Relaxed structures: PbHfO3

One point defect at a time was put into PbHfO3: O vacancy; Pb vacancy. The perfect cell has 35 atoms. Its lattice was held, and the atoms relaxed.

PbHfO3 (R3m), relaxed in r2SCAN:
{"group": "R3m", "cell": {"a": 5.855, "c": 7.273}, "sites": [["Hf", "3a", 0, 0, 0.5482], ["O", "9b", 0.1746, 0.3492, 0.4125], ["Pb", "3a", 0, 0, 0.9972]]}

A neutral O vacancy in PbHfO3 (R3m), 35-atom cell, relaxed in r2SCAN:
34
Lattice="0 0 -7.2725 -5.8555 -6.7613 -2.4242 -2.9277 8.4516 -2.4242" pbc="T T T"
O -7.365 0.858 -10.296
O -4.454 5.97 -10.249
O -5.88 -1.691 -10.145
Pb -5.919 3.603 -9.762
Hf -8.652 1.618 -8.967
Hf -5.862 -3.351 -8.898
Hf -3.068 1.73 -8.762
O -5.779 -5.164 -7.901
O -2.91 -0.091 -7.885
O -1.456 2.582 -7.855
O -5.802 5.005 -7.872
O -4.277 -2.593 -7.847
O -4.547 2.526 -7.78
O -7.341 2.675 -7.848
Pb -5.893 -0.004 -7.231
Pb -2.907 5.039 -7.239
Hf -2.898 -1.639 -6.409
Hf -5.853 3.425 -6.407
O -4.457 -0.745 -5.466
O -7.257 -0.798 -5.407
O -6.044 1.645 -5.416
O -1.552 4.197 -5.368
O -4.391 4.376 -5.395
O -2.872 6.727 -5.384
O -1.456 -0.787 -5.296
Pb -6.016 -3.724 -5.011
Pb -8.553 1.77 -5.011
Pb -2.633 1.576 -4.719
Hf -5.784 -0.054 -4
Hf -2.928 5.055 -3.952
O -4.553 -4.261 -3.037
O -4.248 0.821 -2.988
O -3.005 3.351 -2.878
Pb -2.88 -1.657 -2.42

A neutral O vacancy in PbHfO3 (R3m), 35-atom cell, relaxed in PBEsol:
34
Lattice="0 0 -7.2521 -5.8324 -6.7347 -2.4174 -2.9162 8.4184 -2.4174" pbc="T T T"
O -5.885 -1.75 -10.207
O -7.342 0.834 -10.243
O -4.436 5.918 -10.217
Pb -5.924 3.587 -9.726
Hf -8.622 1.622 -8.929
Hf -5.825 -3.32 -8.85
Hf -3.048 1.719 -8.741
O -5.796 -5.142 -7.858
O -2.873 -0.093 -7.855
O -4.301 -2.579 -7.762
O -4.535 2.518 -7.769
O -1.435 2.532 -7.822
O -7.317 2.667 -7.814
O -5.796 4.987 -7.823
Pb -5.866 -0.009 -7.22
Pb -2.906 5.028 -7.246
Hf -2.893 -1.647 -6.414
Hf -5.833 3.401 -6.378
O -7.204 -0.837 -5.408
O -4.416 -0.72 -5.439
O -6.024 1.621 -5.398
O -1.547 4.229 -5.389
O -4.363 4.343 -5.383
O -1.435 -0.806 -5.299
O -2.917 6.713 -5.342
Pb -8.597 1.807 -5.013
Pb -5.948 -3.57 -4.92
Pb -2.64 1.527 -4.722
Hf -5.778 -0.038 -3.995
Hf -2.914 5.013 -3.95
O -4.538 -4.263 -3.001
O -4.255 0.811 -2.962
O -2.935 3.302 -2.886
Pb -2.717 -1.558 -2.501

A neutral Pb vacancy in PbHfO3 (R3m), 35-atom cell, relaxed in r2SCAN:
{"group": "R3", "cell": {"a": 15.492, "c": 7.273}, "sites": [["Hf", "3a", 0, 0, 0.4506], ["Hf", "9b", 0.0437, 0.815, 0.1108], ["Hf", "9b", 0.141, 0.4337, 0.4518], ["O", "9b", 0.0177, 0.8971, 0.2852], ["O", "9b", 0.0313, 0.4001, 0.2386], ["O", "9b", 0.057, 0.7102, 0.9099], ["O", "9b", 0.0813, 0.2311, 0.934], ["O", "9b", 0.1227, 0.0195, 0.596], ["O", "9b", 0.1657, 0.8182, 0.2488], ["O", "9b", 0.1868, 0.7372, 0.5887], ["Pb", "9b", 0.0274, 0.7881, 0.6524], ["Pb", "9b", 0.1466, 0.4276, 0.0063]]}

A neutral Pb vacancy in PbHfO3 (R3m), 35-atom cell, relaxed in PBEsol:
{"group": "R3", "cell": {"a": 15.431, "c": 7.252}, "sites": [["Hf", "3a", 0, 0, 0.451], ["Hf", "9b", 0.0435, 0.8142, 0.1113], ["Hf", "9b", 0.1409, 0.4333, 0.4507], ["O", "9b", 0.0161, 0.8959, 0.2858], ["O", "9b", 0.0312, 0.3989, 0.2377], ["O", "9b", 0.0566, 0.7101, 0.9114], ["O", "9b", 0.0824, 0.2327, 0.9333], ["O", "9b", 0.1218, 0.0176, 0.5971], ["O", "9b", 0.1658, 0.8178, 0.2496], ["O", "9b", 0.187, 0.738, 0.5906], ["Pb", "9b", 0.0291, 0.7895, 0.6513], ["Pb", "9b", 0.1467, 0.4266, 0.0035]]}
